Relaxed structures: Sn2Pt2S7Te

Shear strain was applied to Sn2Pt2S7Te between [001] and [010]. The strain is the decrease of the right angle between them, in hundredths of a radian. Indices refer to the conventional cell of the ordered crystal (Cm). Only the atoms relaxed in the strained cells.

Sn2Pt2S7Te (Cm), +1.8% shear strain between [001] and [010], relaxed in HSE06:
12
Lattice="3.4622 -3.621 5.1667 3.5282 3.6837 5.1667 -7.3596 -0.066 -0.0042" pbc="T T T"
Te -1.972 0.011 3.704
Pt -0.135 -1.863 3.875
S 1.397 -0.012 3.914
Pt -0.102 1.86 3.875
S -0.203 -1.793 6.272
S -0.211 1.791 6.272
Sn 1.624 0.016 6.443
Sn -2.059 -0.022 6.555
S 3.459 -1.759 6.666
S 3.454 1.819 6.666
S 1.831 0.041 8.995
S 5.051 0.019 9.076

Sn2Pt2S7Te (Cm), +1.8% shear strain between [001] and [010], relaxed in PBEsol:
12
Lattice="3.4372 -3.6092 5.1432 3.5027 3.6717 5.1432 -7.3126 -0.0658 0" pbc="T T T"
Te -1.993 0.011 3.661
Pt -0.136 -1.857 3.861
S 1.396 -0.012 3.882
Pt -0.104 1.854 3.86
S -0.2 -1.817 6.255
S -0.213 1.815 6.254
Sn 1.616 0.017 6.416
Sn -2.046 -0.022 6.522
S 3.442 -1.782 6.631
S 3.433 1.842 6.631
S 1.804 0.042 8.973
S 5.018 0.017 9.059

Sn2Pt2S7Te (Cm), +1.8% shear strain between [001] and [010], relaxed in r2SCAN:
12
Lattice="3.4674 -3.6286 5.1868 3.5334 3.6914 5.1868 -7.3644 -0.0662 -0.0084" pbc="T T T"
Te -1.995 0.011 3.714
Pt -0.136 -1.865 3.888
S 1.415 -0.012 3.922
Pt -0.103 1.862 3.888
S -0.198 -1.809 6.298
S -0.207 1.807 6.299
Sn 1.631 0.016 6.465
Sn -2.055 -0.022 6.579
S 3.47 -1.773 6.685
S 3.464 1.834 6.685
S 1.823 0.041 9.032
S 5.076 0.019 9.119

Sn2Pt2S7Te (Cm), +3.6% shear strain between [001] and [010], relaxed in HSE06:
12
Lattice="3.4293 -3.5897 5.1667 3.5612 3.715 5.1667 -7.3596 -0.132 -0.0042" pbc="T T T"
Te -1.972 0.022 3.706
Pt -0.151 -1.864 3.875
S 1.396 -0.023 3.914
Pt -0.085 1.859 3.874
S -0.199 -1.795 6.271
S -0.215 1.79 6.272
Sn 1.624 0.033 6.443
Sn -2.059 -0.044 6.555
S 3.462 -1.729 6.666
S 3.452 1.85 6.666
S 1.831 0.083 8.995
S 5.051 0.037 9.076

Sn2Pt2S7Te (Cm), +3.6% shear strain between [001] and [010], relaxed in PBEsol:
12
Lattice="3.4044 -3.578 5.1432 3.5355 3.7029 5.1432 -7.3126 -0.1316 0" pbc="T T T"
Te -1.993 0.021 3.662
Pt -0.152 -1.858 3.861
S 1.395 -0.024 3.882
Pt -0.087 1.852 3.86
S -0.193 -1.819 6.255
S -0.219 1.814 6.254
Sn 1.616 0.033 6.416
Sn -2.047 -0.044 6.522
S 3.446 -1.752 6.631
S 3.428 1.873 6.631
S 1.805 0.083 8.973
S 5.018 0.035 9.058

Sn2Pt2S7Te (Cm), +3.6% shear strain between [001] and [010], relaxed in r2SCAN:
12
Lattice="3.4344 -3.5973 5.1867 3.5664 3.7228 5.1869 -7.3644 -0.1323 -0.0084" pbc="T T T"
Te -1.995 0.021 3.715
Pt -0.153 -1.866 3.888
S 1.414 -0.023 3.922
Pt -0.087 1.861 3.888
S -0.194 -1.811 6.297
S -0.212 1.806 6.299
Sn 1.631 0.033 6.465
Sn -2.055 -0.044 6.579
S 3.473 -1.743 6.685
S 3.461 1.864 6.685
S 1.823 0.082 9.032
S 5.076 0.038 9.118

Sn2Pt2S7Te (Cm), +5.4% shear strain between [001] and [010], relaxed in HSE06:
12
Lattice="3.3963 -3.5584 5.1666 3.5941 3.7464 5.1668 -7.3596 -0.1981 -0.0042" pbc="T T T"
Te -1.972 0.032 3.708
Pt -0.168 -1.866 3.875
S 1.396 -0.035 3.914
Pt -0.069 1.857 3.874
S -0.195 -1.797 6.27
S -0.219 1.789 6.271
Sn 1.624 0.049 6.443
Sn -2.059 -0.066 6.555
S 3.464 -1.699 6.666
S 3.45 1.88 6.666
S 1.832 0.124 8.994
S 5.05 0.056 9.075

Sn2Pt2S7Te (Cm), +5.4% shear strain between [001] and [010], relaxed in PBEsol:
12
Lattice="3.3716 -3.5468 5.1432 3.5682 3.7342 5.1432 -7.3126 -0.1974 0" pbc="T T T"
Te -1.993 0.033 3.664
Pt -0.168 -1.859 3.861
S 1.395 -0.036 3.882
Pt -0.071 1.851 3.86
S -0.186 -1.821 6.254
S -0.225 1.813 6.253
Sn 1.616 0.05 6.415
Sn -2.047 -0.066 6.522
S 3.451 -1.722 6.632
S 3.423 1.904 6.631
S 1.805 0.125 8.972
S 5.017 0.053 9.058

Sn2Pt2S7Te (Cm), +5.4% shear strain between [001] and [010], relaxed in r2SCAN:
12
Lattice="3.4014 -3.5659 5.1867 3.5994 3.7542 5.1869 -7.3644 -0.1985 -0.0084" pbc="T T T"
Te -1.994 0.032 3.717
Pt -0.169 -1.867 3.888
S 1.414 -0.035 3.923
Pt -0.07 1.859 3.888
S -0.189 -1.813 6.295
S -0.216 1.805 6.299
Sn 1.631 0.049 6.465
Sn -2.055 -0.066 6.58
S 3.476 -1.714 6.686
S 3.457 1.895 6.685
S 1.823 0.124 9.031
S 5.075 0.057 9.118
